Relaxed structures: GeO2

Hydrostatic pressure was applied to GeO2. The atoms and the lattice relaxed at each pressure.

GeO2 (P42/mnm), at 3 GPa, relaxed in r2SCAN (GPAW):
{"group": "P4_2/mnm", "cell": {"a": 4.395, "c": 2.868}, "sites": [["Ge", "2a", 0, 0, 0], ["O", "4f", 0.1944, 0.8056, 0.5]]}

GeO2 (P42/mnm), at 6 GPa, relaxed in PBEsol (VASP):
{"group": "P4_2/mnm", "cell": {"a": 4.381, "c": 2.875}, "sites": [["Ge", "2a", 0, 0, 0], ["O", "4f", 0.1946, 0.8054, 0.5]]}

GeO2 (P42/mnm), at 6 GPa, relaxed in r2SCAN (GPAW):
{"group": "P4_2/mnm", "cell": {"a": 4.375, "c": 2.862}, "sites": [["Ge", "2a", 0, 0, 0], ["O", "4f", 0.1948, 0.8052, 0.5]]}

GeO2 (P42/mnm), at 9 GPa, relaxed in PBEsol (VASP):
{"group": "P4_2/mnm", "cell": {"a": 4.36, "c": 2.869}, "sites": [["Ge", "2a", 0, 0, 0], ["O", "4f", 0.1949, 0.8051, 0.5]]}

GeO2 (P42/mnm), at 9 GPa, relaxed in r2SCAN (GPAW):
{"group": "P4_2/mnm", "cell": {"a": 4.357, "c": 2.857}, "sites": [["Ge", "2a", 0, 0, 0], ["O", "4f", 0.1951, 0.8049, 0.5]]}

GeO2 (P42/mnm), at 12 GPa, relaxed in r2SCAN (GPAW):
{"group": "P4_2/mnm", "cell": {"a": 4.34, "c": 2.851}, "sites": [["Ge", "2a", 0, 0, 0], ["O", "4f", 0.1953, 0.8047, 0.5]]}
